Relaxed structures: CsRbAuI

In CsRbAuI, every I atom was replaced by Cl or Br. Each began in the structure of CsRbAuI, and the atoms and the lattice relaxed within its symmetry.

CsRbAuI (F-43m), relaxed in PBEsol (VASP):
{"group": "F-43m", "cell": {"a": 8.599}, "sites": [["Au", "4c", 0.25, 0.25, 0.25], ["Cs", "4a", 0, 0, 0], ["I", "4d", 0.25, 0.25, 0.75], ["Rb", "4b", 0, 0, 0.5]]}

CsRbAuI (F-43m), relaxed in r2SCAN (VASP):
{"group": "F-43m", "cell": {"a": 8.78}, "sites": [["Au", "4c", 0.25, 0.25, 0.25], ["Cs", "4a", 0, 0, 0], ["I", "4d", 0.25, 0.25, 0.75], ["Rb", "4b", 0, 0, 0.5]]}

CsRbAuI (F-43m), relaxed in OFR2 (VASP):
{"group": "F-43m", "cell": {"a": 8.612}, "sites": [["Au", "4c", 0.25, 0.25, 0.25], ["Cs", "4a", 0, 0, 0], ["I", "4d", 0.25, 0.25, 0.75], ["Rb", "4b", 0, 0, 0.5]]}

CsRbAuCl (F-43m), relaxed in PBEsol (VASP):
{"group": "F-43m", "cell": {"a": 8.142}, "sites": [["Au", "4c", 0.25, 0.25, 0.25], ["Cl", "4d", 0.25, 0.25, 0.75], ["Cs", "4a", 0, 0, 0], ["Rb", "4b", 0, 0, 0.5]]}

CsRbAuCl (F-43m), relaxed in r2SCAN (VASP):
{"group": "F-43m", "cell": {"a": 8.283}, "sites": [["Au", "4c", 0.25, 0.25, 0.25], ["Cl", "4d", 0.25, 0.25, 0.75], ["Cs", "4a", 0, 0, 0], ["Rb", "4b", 0, 0, 0.5]]}

CsRbAuCl (F-43m), relaxed in OFR2 (VASP):
{"group": "F-43m", "cell": {"a": 8.141}, "sites": [["Au", "4c", 0.25, 0.25, 0.25], ["Cl", "4d", 0.25, 0.25, 0.75], ["Cs", "4a", 0, 0, 0], ["Rb", "4b", 0, 0, 0.5]]}

CsRbAuBr (F-43m), relaxed in PBEsol (VASP):
{"group": "F-43m", "cell": {"a": 8.31}, "sites": [["Au", "4c", 0.25, 0.25, 0.25], ["Br", "4d", 0.25, 0.25, 0.75], ["Cs", "4a", 0, 0, 0], ["Rb", "4b", 0, 0, 0.5]]}

CsRbAuBr (F-43m), relaxed in r2SCAN (VASP):
{"group": "F-43m", "cell": {"a": 8.463}, "sites": [["Au", "4c", 0.25, 0.25, 0.25], ["Br", "4d", 0.25, 0.25, 0.75], ["Cs", "4a", 0, 0, 0], ["Rb", "4b", 0, 0, 0.5]]}

CsRbAuBr (F-43m), relaxed in OFR2 (VASP):
{"group": "F-43m", "cell": {"a": 8.311}, "sites": [["Au", "4c", 0.25, 0.25, 0.25], ["Br", "4d", 0.25, 0.25, 0.75], ["Cs", "4a", 0, 0, 0], ["Rb", "4b", 0, 0, 0.5]]}

CsRbAuBr (F-43m), held on the lattice of CsRbAuI, relaxed in HSE06 (VASP):
{"group": "F-43m", "cell": {"a": 8.901}, "sites": [["Au", "4c", 0.25, 0.25, 0.25], ["Br", "4d", 0.25, 0.25, 0.75], ["Cs", "4a", 0, 0, 0], ["Rb", "4b", 0, 0, 0.5]]}

CsRbAuBr (F-43m), held on the lattice of CsRbAuI, relaxed in PBEsol (VASP):
{"group": "F-43m", "cell": {"a": 8.599}, "sites": [["Au", "4c", 0.25, 0.25, 0.25], ["Br", "4d", 0.25, 0.25, 0.75], ["Cs", "4a", 0, 0, 0], ["Rb", "4b", 0, 0, 0.5]]}

CsRbAuBr (F-43m), held on the lattice of CsRbAuI, relaxed in r2SCAN (VASP):
{"group": "F-43m", "cell": {"a": 8.78}, "sites": [["Au", "4c", 0.25, 0.25, 0.25], ["Br", "4d", 0.25, 0.25, 0.75], ["Cs", "4a", 0, 0, 0], ["Rb", "4b", 0, 0, 0.5]]}

CsRbAuBr (F-43m), held on the lattice of CsRbAuI, relaxed in OFR2 (VASP):
{"group": "F-43m", "cell": {"a": 8.612}, "sites": [["Au", "4c", 0.25, 0.25, 0.25], ["Br", "4d", 0.25, 0.25, 0.75], ["Cs", "4a", 0, 0, 0], ["Rb", "4b", 0, 0, 0.5]]}
